Relaxed structures: CaZnSi

In CaZnSi, one Zn atom in 8 was replaced by Li, Ni or Cu. All runs used one cell of 24 atoms, in which the atoms and the lattice relaxed.

CaZnSi (P63/mmc), relaxed in BEEF-vdW (VASP):
{"group": "P6_3/mmc", "cell": {"a": 4.253, "c": 8.283}, "sites": [["Ca", "2a", 0, 0, 0], ["Si", "2c", "1/3", "2/3", 0.25], ["Zn", "2d", "1/3", "2/3", 0.75]]}

CaZnSi (P63/mmc), relaxed in HSE06 (our DFT code):
{"group": "P6_3/mmc", "cell": {"a": 4.237, "c": 8.25}, "sites": [["Ca", "2a", 0, 0, 0], ["Si", "2c", "1/3", "2/3", 0.25], ["Zn", "2d", "1/3", "2/3", 0.75]]}

CaZnSi (P63/mmc), relaxed in HISS (our DFT code):
{"group": "P6_3/mmc", "cell": {"a": 4.22, "c": 8.289}, "sites": [["Ca", "2a", 0, 0, 0], ["Si", "2d", "1/3", "2/3", 0.75], ["Zn", "2c", "1/3", "2/3", 0.25]]}

CaZnSi (P63/mmc), relaxed in LDA (SIESTA):
{"group": "P6_3/mmc", "cell": {"a": 4.183, "c": 7.67}, "sites": [["Ca", "2a", 0, 0, 0], ["Si", "2c", "1/3", "2/3", 0.25], ["Zn", "2d", "1/3", "2/3", 0.75]]}

Li substituting for Zn in CaZnSi (P63/mmc), 1 in 8, relaxed in r2SCAN (our DFT code):
{"group": "P-6m2", "cell": {"a": 8.415, "c": 8.274}, "sites": [["Ca", "2i", "2/3", "1/3", 0.2514], ["Ca", "6n", 0.167, 0.3341, 0.2524], ["Li", "1d", "1/3", "2/3", 0.5], ["Si", "1b", 0, 0, 0.5], ["Si", "1c", "1/3", "2/3", 0], ["Si", "3j", 0.3326, 0.1663, 0], ["Si", "3k", 0.5013, 0.0027, 0.5], ["Zn", "1a", 0, 0, 0], ["Zn", "3j", 0.5, 0, 0], ["Zn", "3k", 0.3367, 0.1683, 0.5]]}

Li substituting for Zn in CaZnSi (P63/mmc), 1 in 8, relaxed in PBEsol (our DFT code):
{"group": "P-6m2", "cell": {"a": 8.438, "c": 7.881}, "sites": [["Ca", "2h", "1/3", "2/3", 0.2519], ["Ca", "6n", 0.3322, 0.1661, 0.2531], ["Li", "1b", 0, 0, 0.5], ["Si", "1a", 0, 0, 0], ["Si", "1f", "2/3", "1/3", 0.5], ["Si", "3j", 0.5003, 0.0006, 0], ["Si", "3k", 0.1674, 0.3347, 0.5], ["Zn", "1e", "2/3", "1/3", 0], ["Zn", "3j", 0.1665, 0.333, 0], ["Zn", "3k", 0.0036, 0.5018, 0.5]]}

Li substituting for Zn in CaZnSi (P63/mmc), 1 in 8, relaxed in BEEF-vdW (VASP):
{"group": "P-6m2", "cell": {"a": 8.519, "c": 8.276}, "sites": [["Ca", "2h", "1/3", "2/3", 0.2529], ["Ca", "6n", 0.3318, 0.1659, 0.2529], ["Li", "1b", 0, 0, 0.5], ["Si", "1a", 0, 0, 0], ["Si", "1f", "2/3", "1/3", 0.5], ["Si", "3j", 0.5003, 0.0006, 0], ["Si", "3k", 0.1664, 0.3329, 0.5], ["Zn", "1e", "2/3", "1/3", 0], ["Zn", "3j", 0.1668, 0.3336, 0], ["Zn", "3k", 0.0037, 0.5018, 0.5]]}

Li substituting for Zn in CaZnSi (P63/mmc), 1 in 8, relaxed in HSE06 (our DFT code):
{"group": "P-6m2", "cell": {"a": 8.484, "c": 8.257}, "sites": [["Ca", "2h", "1/3", "2/3", 0.248], ["Ca", "6n", 0.3315, 0.1657, 0.2474], ["Li", "1a", 0, 0, 0], ["Si", "1b", 0, 0, 0.5], ["Si", "1e", "2/3", "1/3", 0], ["Si", "3j", 0.1672, 0.3345, 0], ["Si", "3k", 0.5003, 0.0006, 0.5], ["Zn", "1f", "2/3", "1/3", 0.5], ["Zn", "3j", 0.0036, 0.5018, 0], ["Zn", "3k", 0.1668, 0.3336, 0.5]]}

Li substituting for Zn in CaZnSi (P63/mmc), 1 in 8, relaxed in HISS (our DFT code):
{"group": "P-6m2", "cell": {"a": 8.455, "c": 8.294}, "sites": [["Ca", "2h", "1/3", "2/3", 0.2479], ["Ca", "6n", 0.3314, 0.1657, 0.2475], ["Li", "1a", 0, 0, 0], ["Si", "1b", 0, 0, 0.5], ["Si", "1e", "2/3", "1/3", 0], ["Si", "3j", 0.1677, 0.3354, 0], ["Si", "3k", 0.5003, 0.0006, 0.5], ["Zn", "1f", "2/3", "1/3", 0.5], ["Zn", "3j", 0.0033, 0.5017, 0], ["Zn", "3k", 0.1668, 0.3336, 0.5]]}

Li substituting for Zn in CaZnSi (P63/mmc), 1 in 8, relaxed in LDA (SIESTA) (doubtful: it relaxed to a cell whose proportions differ from the given one's by over 8%):
{"group": "P-6m2", "cell": {"a": 8.427, "c": 7.553}, "sites": [["Ca", "2h", "1/3", "2/3", 0.2475], ["Ca", "6n", 0.3319, 0.166, 0.2469], ["Li", "1a", 0, 0, 0], ["Si", "1b", 0, 0, 0.5], ["Si", "1e", "2/3", "1/3", 0], ["Si", "3j", 0.1667, 0.3333, 0], ["Si", "3k", 0.5002, 0.0005, 0.5], ["Zn", "1f", "2/3", "1/3", 0.5], ["Zn", "3j", 0.0039, 0.5019, 0], ["Zn", "3k", 0.1665, 0.3331, 0.5]]}

Ni substituting for Zn in CaZnSi (P63/mmc), 1 in 8, relaxed in r2SCAN (our DFT code):
{"group": "P-6m2", "cell": {"a": 8.284, "c": 8.462}, "sites": [["Ca", "2h", "1/3", "2/3", 0.2481], ["Ca", "6n", 0.3265, 0.1632, 0.2453], ["Ni", "1a", 0, 0, 0], ["Si", "1b", 0, 0, 0.5], ["Si", "1e", "2/3", "1/3", 0], ["Si", "3j", 0.1594, 0.3188, 0], ["Si", "3k", 0.5002, 0.0003, 0.5], ["Zn", "1f", "2/3", "1/3", 0.5], ["Zn", "3j", 0.003, 0.5015, 0], ["Zn", "3k", 0.1668, 0.3336, 0.5]]}

Ni substituting for Zn in CaZnSi (P63/mmc), 1 in 8, relaxed in PBEsol (our DFT code):
{"group": "P-6m2", "cell": {"a": 8.259, "c": 8.259}, "sites": [["Ca", "2i", "2/3", "1/3", 0.2523], ["Ca", "6n", 0.1701, 0.3402, 0.2547], ["Ni", "1d", "1/3", "2/3", 0.5], ["Si", "1b", 0, 0, 0.5], ["Si", "1c", "1/3", "2/3", 0], ["Si", "3j", 0.333, 0.1665, 0], ["Si", "3k", 0.0148, 0.5074, 0.5], ["Zn", "1a", 0, 0, 0], ["Zn", "3j", 0.5001, 0.0002, 0], ["Zn", "3k", 0.3365, 0.1683, 0.5]]}

Ni substituting for Zn in CaZnSi (P63/mmc), 1 in 8, relaxed in BEEF-vdW (VASP):
{"group": "P-6m2", "cell": {"a": 8.408, "c": 8.447}, "sites": [["Ca", "2i", "2/3", "1/3", 0.2479], ["Ca", "6n", 0.1706, 0.3412, 0.2445], ["Ni", "1c", "1/3", "2/3", 0], ["Si", "1a", 0, 0, 0], ["Si", "1d", "1/3", "2/3", 0.5], ["Si", "3j", 0.0145, 0.5072, 0], ["Si", "3k", 0.333, 0.1665, 0.5], ["Zn", "1b", 0, 0, 0.5], ["Zn", "3j", 0.3364, 0.1682, 0], ["Zn", "3k", 0.5002, 0.0003, 0.5]]}

Ni substituting for Zn in CaZnSi (P63/mmc), 1 in 8, relaxed in HSE06 (our DFT code):
{"group": "P-6m2", "cell": {"a": 8.359, "c": 8.442}, "sites": [["Ca", "2h", "1/3", "2/3", 0.249], ["Ca", "6n", 0.326, 0.163, 0.246], ["Ni", "1a", 0, 0, 0], ["Si", "1b", 0, 0, 0.5], ["Si", "1e", "2/3", "1/3", 0], ["Si", "3j", 0.1584, 0.3168, 0], ["Si", "3k", 0.5002, 0.0003, 0.5], ["Zn", "1f", "2/3", "1/3", 0.5], ["Zn", "3j", 0.0031, 0.5016, 0], ["Zn", "3k", 0.1668, 0.3336, 0.5]]}

Ni substituting for Zn in CaZnSi (P63/mmc), 1 in 8, relaxed in HISS (our DFT code):
{"group": "P-6m2", "cell": {"a": 8.331, "c": 8.465}, "sites": [["Ca", "2h", "1/3", "2/3", 0.2505], ["Ca", "6n", 0.3262, 0.1631, 0.2535], ["Ni", "1b", 0, 0, 0.5], ["Si", "1a", 0, 0, 0], ["Si", "1f", "2/3", "1/3", 0.5], ["Si", "3j", 0.5002, 0.0003, 0], ["Si", "3k", 0.1586, 0.3172, 0.5], ["Zn", "1e", "2/3", "1/3", 0], ["Zn", "3j", 0.1668, 0.3336, 0], ["Zn", "3k", 0.0027, 0.5014, 0.5]]}

Ni substituting for Zn in CaZnSi (P63/mmc), 1 in 8, relaxed in LDA (SIESTA) (doubtful: it relaxed to a cell whose proportions differ from the given one's by over 8%):
{"group": "P-6m2", "cell": {"a": 8.291, "c": 7.769}, "sites": [["Ca", "2h", "1/3", "2/3", 0.2476], ["Ca", "6n", 0.3265, 0.1632, 0.2465], ["Ni", "1a", 0, 0, 0], ["Si", "1b", 0, 0, 0.5], ["Si", "1e", "2/3", "1/3", 0], ["Si", "3j", 0.1592, 0.3185, 0], ["Si", "3k", 0.0001, 0.5001, 0.5], ["Zn", "1f", "2/3", "1/3", 0.5], ["Zn", "3j", 0.0045, 0.5023, 0], ["Zn", "3k", 0.1668, 0.3335, 0.5]]}

Cu substituting for Zn in CaZnSi (P63/mmc), 1 in 8, relaxed in r2SCAN (our DFT code):
{"group": "P-6m2", "cell": {"a": 8.343, "c": 8.337}, "sites": [["Ca", "2h", "1/3", "2/3", 0.2506], ["Ca", "6n", 0.3375, 0.1687, 0.2524], ["Cu", "1f", "2/3", "1/3", 0.5], ["Si", "1b", 0, 0, 0.5], ["Si", "1e", "2/3", "1/3", 0], ["Si", "3j", 0.1665, 0.333, 0], ["Si", "3k", 0.5034, 0.0067, 0.5], ["Zn", "1a", 0, 0, 0], ["Zn", "3j", 0.0002, 0.5001, 0], ["Zn", "3k", 0.1681, 0.3362, 0.5]]}

Cu substituting for Zn in CaZnSi (P63/mmc), 1 in 8, relaxed in PBEsol (our DFT code):
{"group": "P-6m2", "cell": {"a": 8.309, "c": 8.15}, "sites": [["Ca", "2h", "1/3", "2/3", 0.2507], ["Ca", "6n", 0.3294, 0.1647, 0.2523], ["Cu", "1b", 0, 0, 0.5], ["Si", "1a", 0, 0, 0], ["Si", "1f", "2/3", "1/3", 0.5], ["Si", "3j", 0.5002, 0.0004, 0], ["Si", "3k", 0.1631, 0.3262, 0.5], ["Zn", "1e", "2/3", "1/3", 0], ["Zn", "3j", 0.1668, 0.3335, 0], ["Zn", "3k", 0.0029, 0.5014, 0.5]]}

Cu substituting for Zn in CaZnSi (P63/mmc), 1 in 8, relaxed in BEEF-vdW (VASP):
{"group": "P-6m2", "cell": {"a": 8.463, "c": 8.334}, "sites": [["Ca", "2h", "1/3", "2/3", 0.2508], ["Ca", "6n", 0.3378, 0.1689, 0.2528], ["Cu", "1f", "2/3", "1/3", 0.5], ["Si", "1b", 0, 0, 0.5], ["Si", "1e", "2/3", "1/3", 0], ["Si", "3j", 0.1665, 0.333, 0], ["Si", "3k", 0.5032, 0.0065, 0.5], ["Zn", "1a", 0, 0, 0], ["Zn", "3j", 0.0003, 0.5001, 0], ["Zn", "3k", 0.168, 0.3361, 0.5]]}

Cu substituting for Zn in CaZnSi (P63/mmc), 1 in 8, relaxed in HSE06 (our DFT code):
{"group": "P-6m2", "cell": {"a": 8.424, "c": 8.315}, "sites": [["Ca", "2h", "1/3", "2/3", 0.2505], ["Ca", "6n", 0.3379, 0.1689, 0.2525], ["Cu", "1f", "2/3", "1/3", 0.5], ["Si", "1b", 0, 0, 0.5], ["Si", "1e", "2/3", "1/3", 0], ["Si", "3j", 0.1665, 0.333, 0], ["Si", "3k", 0.5032, 0.0063, 0.5], ["Zn", "1a", 0, 0, 0], ["Zn", "3j", 0.0003, 0.5001, 0], ["Zn", "3k", 0.1682, 0.3363, 0.5]]}

Cu substituting for Zn in CaZnSi (P63/mmc), 1 in 8, relaxed in HISS (our DFT code):
{"group": "P-6m2", "cell": {"a": 8.395, "c": 8.347}, "sites": [["Ca", "2h", "1/3", "2/3", 0.2505], ["Ca", "6n", 0.3287, 0.1644, 0.2525], ["Cu", "1b", 0, 0, 0.5], ["Si", "1a", 0, 0, 0], ["Si", "1f", "2/3", "1/3", 0.5], ["Si", "3j", 0.5002, 0.0004, 0], ["Si", "3k", 0.1638, 0.3277, 0.5], ["Zn", "1e", "2/3", "1/3", 0], ["Zn", "3j", 0.1668, 0.3337, 0], ["Zn", "3k", 0.0028, 0.5014, 0.5]]}

Cu substituting for Zn in CaZnSi (P63/mmc), 1 in 8, relaxed in LDA (SIESTA) (doubtful: it relaxed to a cell whose proportions differ from the given one's by over 8%):
{"group": "P-6m2", "cell": {"a": 8.331, "c": 7.703}, "sites": [["Ca", "2i", "2/3", "1/3", 0.2482], ["Ca", "6n", 0.1687, 0.3374, 0.247], ["Cu", "1c", "1/3", "2/3", 0], ["Si", "1a", 0, 0, 0], ["Si", "1d", "1/3", "2/3", 0.5], ["Si", "3j", 0.0069, 0.5035, 0], ["Si", "3k", 0.3331, 0.1666, 0.5], ["Zn", "1b", 0, 0, 0.5], ["Zn", "3j", 0.3366, 0.1683, 0], ["Zn", "3k", 0.5, 0, 0.5]]}
